Relaxed structures: Zn4STe3

In Zn4STe3, every Zn atom was replaced by Mn or Pb. Each began in the structure of Zn4STe3, and the atoms and the lattice relaxed within its symmetry.

Mn4STe3 (R3m), spin-polarized, not the ground state, relaxed in PBEsol:
{"group": "R3m", "cell": {"a": 4.211, "c": 42.476}, "sites": [["Mn", "3a", 0, 0, 0.0038], ["Mn", "3a", 0, 0, 0.2483], ["Mn", "3a", 0, 0, 0.4911], ["Mn", "3a", 0, 0, 0.7588], ["S", "3a", 0, 0, 0.814], ["Te", "3a", 0, 0, 0.0665], ["Te", "3a", 0, 0, 0.3114], ["Te", "3a", 0, 0, 0.5561]]}

Pb4STe3 (R3m), unstable to distortion according to a learned potential, relaxed in r2SCAN:
{"group": "R3m", "cell": {"a": 4.342, "c": 62.805}, "sites": [["Pb", "3a", 0, 0, 0.0033], ["Pb", "3a", 0, 0, 0.25], ["Pb", "3a", 0, 0, 0.4981], ["Pb", "3a", 0, 0, 0.7567], ["S", "3a", 0, 0, 0.8123], ["Te", "3a", 0, 0, 0.0631], ["Te", "3a", 0, 0, 0.3098], ["Te", "3a", 0, 0, 0.5566]]}

Pb4STe3 (R3m), unstable to distortion according to a learned potential, relaxed in PBEsol:
{"group": "R3m", "cell": {"a": 4.336, "c": 59.864}, "sites": [["Pb", "3a", 0, 0, 0.0039], ["Pb", "3a", 0, 0, 0.2507], ["Pb", "3a", 0, 0, 0.4983], ["Pb", "3a", 0, 0, 0.7574], ["S", "3a", 0, 0, 0.8118], ["Te", "3a", 0, 0, 0.0626], ["Te", "3a", 0, 0, 0.3093], ["Te", "3a", 0, 0, 0.556]]}

Mn4STe3 (R3m), held on the lattice of Zn4STe3, spin-polarized, relaxed in r2SCAN:
{"group": "R3m", "cell": {"a": 4.207, "c": 41.114}, "sites": [["Mn", "3a", 0, 0, 0.003], ["Mn", "3a", 0, 0, 0.2475], ["Mn", "3a", 0, 0, 0.4909], ["Mn", "3a", 0, 0, 0.7585], ["S", "3a", 0, 0, 0.8155], ["Te", "3a", 0, 0, 0.067], ["Te", "3a", 0, 0, 0.3116], ["Te", "3a", 0, 0, 0.5562]]}

Mn4STe3 (R3m), held on the lattice of Zn4STe3, spin-polarized, relaxed in PBEsol:
{"group": "R3m", "cell": {"a": 4.175, "c": 40.819}, "sites": [["Mn", "3a", 0, 0, 0.0037], ["Mn", "3a", 0, 0, 0.2473], ["Mn", "3a", 0, 0, 0.4889], ["Mn", "3a", 0, 0, 0.7595], ["S", "3a", 0, 0, 0.8159], ["Te", "3a", 0, 0, 0.0675], ["Te", "3a", 0, 0, 0.3115], ["Te", "3a", 0, 0, 0.5557]]}
